Relaxed structures: Pb4Sb2S5Te2

In Pb4Sb2S5Te2, every Sb atom was replaced by P, As or Bi. Each began in the structure of Pb4Sb2S5Te2, and the atoms and the lattice relaxed within its symmetry.

Pb4Sb2S5Te2 (R-3m), relaxed in LDA (SIESTA):
{"group": "R-3m", "cell": {"a": 4.148, "c": 69.161}, "sites": [["Pb", "6c", 0, 0, 0.0738], ["Pb", "6c", 0, 0, 0.3087], ["S", "3a", 0, 0, 0], ["S", "6c", 0, 0, 0.2352], ["S", "6c", 0, 0, 0.3825], ["Sb", "6c", 0, 0, 0.4552], ["Te", "6c", 0, 0, 0.1473]]}

Pb4P2S5Te2 (R-3m), unstable to distortion according to a learned potential, relaxed in rev-vdW-DF2 (VASP):
{"group": "R-3m", "cell": {"a": 4.034, "c": 69.671}, "sites": [["P", "6c", 0, 0, 0.4572], ["Pb", "6c", 0, 0, 0.0778], ["Pb", "6c", 0, 0, 0.3074], ["S", "3a", 0, 0, 0], ["S", "6c", 0, 0, 0.2302], ["S", "6c", 0, 0, 0.385], ["Te", "6c", 0, 0, 0.1449]]}

Pb4P2S5Te2 (R-3m), unstable to distortion according to a learned potential, relaxed in LDA (SIESTA):
{"group": "R-3m", "cell": {"a": 3.98, "c": 68.299}, "sites": [["P", "6c", 0, 0, 0.4576], ["Pb", "6c", 0, 0, 0.0784], ["Pb", "6c", 0, 0, 0.3072], ["S", "3a", 0, 0, 0], ["S", "6c", 0, 0, 0.2292], ["S", "6c", 0, 0, 0.3854], ["Te", "6c", 0, 0, 0.1459]]}

Pb4As2S5Te2 (R-3m), relaxed in rev-vdW-DF2 (VASP):
{"group": "R-3m", "cell": {"a": 4.096, "c": 70.056}, "sites": [["As", "6c", 0, 0, 0.4562], ["Pb", "6c", 0, 0, 0.0761], ["Pb", "6c", 0, 0, 0.308], ["S", "3a", 0, 0, 0], ["S", "6c", 0, 0, 0.2323], ["S", "6c", 0, 0, 0.3839], ["Te", "6c", 0, 0, 0.1452]]}

Pb4As2S5Te2 (R-3m), relaxed in LDA (SIESTA):
{"group": "R-3m", "cell": {"a": 4.049, "c": 68.393}, "sites": [["As", "6c", 0, 0, 0.457], ["Pb", "6c", 0, 0, 0.0768], ["Pb", "6c", 0, 0, 0.3077], ["S", "3a", 0, 0, 0], ["S", "6c", 0, 0, 0.2314], ["S", "6c", 0, 0, 0.3844], ["Te", "6c", 0, 0, 0.1467]]}

Pb4Bi2S5Te2 (R-3m), relaxed in r2SCAN+rVV10 (VASP):
{"group": "R-3m", "cell": {"a": 4.229, "c": 71.72}, "sites": [["Bi", "6c", 0, 0, 0.4529], ["Pb", "6c", 0, 0, 0.0714], ["Pb", "6c", 0, 0, 0.3095], ["S", "3a", 0, 0, 0], ["S", "6c", 0, 0, 0.2383], ["S", "6c", 0, 0, 0.3809], ["Te", "6c", 0, 0, 0.1445]]}

Pb4Bi2S5Te2 (R-3m), relaxed in rev-vdW-DF2 (VASP):
{"group": "R-3m", "cell": {"a": 4.24, "c": 71.373}, "sites": [["Bi", "6c", 0, 0, 0.4537], ["Pb", "6c", 0, 0, 0.072], ["Pb", "6c", 0, 0, 0.3094], ["S", "3a", 0, 0, 0], ["S", "6c", 0, 0, 0.2376], ["S", "6c", 0, 0, 0.3812], ["Te", "6c", 0, 0, 0.1458]]}

Pb4Bi2S5Te2 (R-3m), relaxed in LDA (SIESTA):
{"group": "R-3m", "cell": {"a": 4.189, "c": 69.516}, "sites": [["Bi", "6c", 0, 0, 0.4548], ["Pb", "6c", 0, 0, 0.0726], ["Pb", "6c", 0, 0, 0.3091], ["S", "3a", 0, 0, 0], ["S", "6c", 0, 0, 0.2367], ["S", "6c", 0, 0, 0.3817], ["Te", "6c", 0, 0, 0.1475]]}

Pb4As2S5Te2 (R-3m), held on the lattice of Pb4Sb2S5Te2, relaxed in r2SCAN+rVV10 (VASP):
{"group": "R-3m", "cell": {"a": 4.186, "c": 71.262}, "sites": [["As", "6c", 0, 0, 0.4527], ["Pb", "6c", 0, 0, 0.074], ["Pb", "6c", 0, 0, 0.3087], ["S", "3a", 0, 0, 0], ["S", "6c", 0, 0, 0.2355], ["S", "6c", 0, 0, 0.3824], ["Te", "6c", 0, 0, 0.1406]]}

Pb4As2S5Te2 (R-3m), held on the lattice of Pb4Sb2S5Te2, relaxed in rev-vdW-DF2 (VASP):
{"group": "R-3m", "cell": {"a": 4.2, "c": 70.898}, "sites": [["As", "6c", 0, 0, 0.4539], ["Pb", "6c", 0, 0, 0.0747], ["Pb", "6c", 0, 0, 0.3085], ["S", "3a", 0, 0, 0], ["S", "6c", 0, 0, 0.2344], ["S", "6c", 0, 0, 0.3829], ["Te", "6c", 0, 0, 0.1422]]}

Pb4As2S5Te2 (R-3m), held on the lattice of Pb4Sb2S5Te2, relaxed in LDA (SIESTA):
{"group": "R-3m", "cell": {"a": 4.149, "c": 69.142}, "sites": [["As", "6c", 0, 0, 0.4556], ["Pb", "6c", 0, 0, 0.0759], ["Pb", "6c", 0, 0, 0.308], ["S", "3a", 0, 0, 0], ["S", "6c", 0, 0, 0.2327], ["S", "6c", 0, 0, 0.3837], ["Te", "6c", 0, 0, 0.1447]]}
